Relaxed structures: Se

Biaxial strain was applied to pure Se in the (001) plane. Positive strain is tensile. The atoms and the rest of the lattice relaxed, so that the only stress is the imposed one.

Se (Pmma), unstable to distortion according to a learned potential, relaxed in r2SCAN+D3(BJ) (VASP):
{"group": "Pmma", "cell": {"a": 8.284, "b": 2.7, "c": 4.232}, "sites": [["Se", "2b", 0, 0.5, 0], ["Se", "2f", 0.25, 0.5, 0.3775]]}

Se (Pmma), unstable to distortion according to a learned potential, relaxed in PBE+D3(BJ) (VASP):
{"group": "Pmma", "cell": {"a": 8.078, "b": 2.749, "c": 4.018}, "sites": [["Se", "2b", 0, 0.5, 0], ["Se", "2f", 0.25, 0.5, 0.4309]]}

Se (Pmma), -3% biaxial strain in the (001) plane, relaxed in r2SCAN+D3(BJ) (VASP):
{"group": "Pmma", "cell": {"a": 8.035, "b": 2.619, "c": 4.37}, "sites": [["Se", "2b", 0, 0.5, 0], ["Se", "2f", 0.25, 0.5, 0.3799]]}

Se (Pmma), -3% biaxial strain in the (001) plane, relaxed in PBE+D3(BJ) (VASP):
{"group": "Pmma", "cell": {"a": 7.836, "b": 2.667, "c": 4.261}, "sites": [["Se", "2b", 0, 0.5, 0], ["Se", "2f", 0.25, 0.5, 0.4155]]}

Se (Pmma), -1.5% biaxial strain in the (001) plane, relaxed in r2SCAN+D3(BJ) (VASP):
{"group": "Pmma", "cell": {"a": 8.159, "b": 2.66, "c": 4.29}, "sites": [["Se", "2b", 0, 0.5, 0], ["Se", "2f", 0.25, 0.5, 0.3798]]}

Se (Pmma), -1.5% biaxial strain in the (001) plane, relaxed in PBE+D3(BJ) (VASP):
{"group": "Pmma", "cell": {"a": 7.957, "b": 2.708, "c": 4.15}, "sites": [["Se", "2b", 0, 0.5, 0], ["Se", "2f", 0.25, 0.5, 0.4207]]}

Se (Pmma), +1.5% biaxial strain in the (001) plane, relaxed in r2SCAN+D3(BJ) (VASP):
{"group": "Pmma", "cell": {"a": 8.407, "b": 2.741, "c": 4.169}, "sites": [["Se", "2b", 0, 0.5, 0], ["Se", "2f", 0.25, 0.5, 0.3755]]}

Se (Pmma), +1.5% biaxial strain in the (001) plane, relaxed in PBE+D3(BJ) (VASP) (doubtful: it relaxed to a cell whose proportions differ from the given one's by over 8%):
{"group": "Pmma", "cell": {"a": 8.199, "b": 2.79, "c": 3.888}, "sites": [["Se", "2b", 0, 0.5, 0], ["Se", "2f", 0.25, 0.5, 0.4497]]}

Se (Pmma), +3% biaxial strain in the (001) plane, relaxed in r2SCAN+D3(BJ) (VASP):
{"group": "Pmma", "cell": {"a": 8.532, "b": 2.781, "c": 4.071}, "sites": [["Se", "2b", 0, 0.5, 0], ["Se", "2f", 0.25, 0.5, 0.3754]]}

Se (Pmma), +3% biaxial strain in the (001) plane, relaxed in PBE+D3(BJ) (VASP) (doubtful: it relaxed to a cell whose proportions differ from the given one's by over 8%):
{"group": "Pmma", "cell": {"a": 8.321, "b": 2.832, "c": 3.8}, "sites": [["Se", "2b", 0, 0.5, 0], ["Se", "2f", 0.25, 0.5, 0.4618]]}

Se (Pmma), +3% biaxial strain in the (001) plane, other dimensions held, relaxed in r2SCAN+D3(BJ) (VASP):
{"group": "Pmma", "cell": {"a": 8.532, "b": 2.781, "c": 4.233}, "sites": [["Se", "2b", 0, 0.5, 0], ["Se", "2f", 0.25, 0.5, 0.3594]]}

Se (Pmma), +3% biaxial strain in the (001) plane, other dimensions held, relaxed in PBE+D3(BJ) (VASP):
{"group": "Pmma", "cell": {"a": 8.321, "b": 2.832, "c": 4.018}, "sites": [["Se", "2b", 0, 0.5, 0], ["Se", "2f", 0.25, 0.5, 0.4151]]}
